Computed properties of Ba4Po3Te (Pm-3m)

Ba4Po3Te was modelled from BaPo (Fm-3m) by replacing 25% of the Po by Te in an ordered pattern.

How was it computed?
Structure relaxed by r2SCAN in our DFT code. Relaxed separately: the hybrid HSE06 (our DFT code), PBEsol (our DFT code) and optPBE-vdW (VASP).

Computing times, on virtual CPUs of a shared AMD EPYC server
Method | k-points | One run
r2SCAN (our DFT code) | 3×3×3 | 29 s on 1 CPU
PBEsol (our DFT code) | 3×3×3 | 23 s on 1 CPU
optPBE-vdW (VASP) | 3×3×3 | not given
HSE06 (our DFT code) | 2×2×2 | 33 s on 2 CPUs
One run is the wall time to compute the 8-atom cell from scratch, at fixed geometry with those k-points, plus any analysis of its bands, orbitals and charges, which differs between methods. Semilocal runs correct the energies, forces and stresses of HSE06 (our DFT code) for a coarse k-mesh, and a single run's time leaves them out.

Spin-orbit coupling is left out of the properties listed below, though the crystal holds Te. Spin-orbit coupling splits the 6p bands of Po by 2 eV or more, so the gaps, masses and densities of states of a method without it are rough. optPBE-vdW is a nonlocal van der Waals functional whose exchange was fitted to molecular dimers. optPBE-vdW typically makes a semiconductor's gap 1.0 eV too narrow. The HSE06 k-mesh is coarse, which can put its gap about 0.05 eV off.

Where are the atoms?
The crystal is cubic (Pm-3m). Its primitive cell in extended XYZ format, in Å:
8
Lattice="0 0 7.1712 7.1712 0 0 0 7.1712 0" pbc="T T T"
Ba 0 0 0
Ba 3.586 3.586 0
Ba 0 3.586 3.586
Ba 3.586 0 3.586
Te 3.586 3.586 3.586
Po 0 0 3.586
Po 3.586 0 0
Po 0 3.586 0

What does the calculation predict?
Band gap (eV): r2SCAN gives 1.86, HSE06 gives 2.12, PBEsol gives 1.33, optPBE-vdW gives 1.58
Formation energy (eV/atom): r2SCAN gives −1.936, HSE06 gives −1.884, PBEsol gives −1.607, optPBE-vdW gives −1.718
Volume per atom (Å³): r2SCAN gives 46.10, HSE06 gives 45.68, PBEsol gives 43.78, optPBE-vdW gives 46.22
Mean static permittivity: r2SCAN gives 12.3, PBEsol gives 14.0
Bulk modulus (GPa): HSE06 gives 28, PBEsol gives 30, optPBE-vdW gives 27
Harmonic-mean electron mass (m_e): r2SCAN gives 0.371, HSE06 gives 0.355, PBEsol gives 0.339, optPBE-vdW gives 0.378

In r2SCAN the gap is direct in this ordered cell; the valence edge is mainly Po p; the conduction edge is mainly Ba d.

What is known of its stability?
At 0 K, r2SCAN finds no imaginary vibration at the zone centre.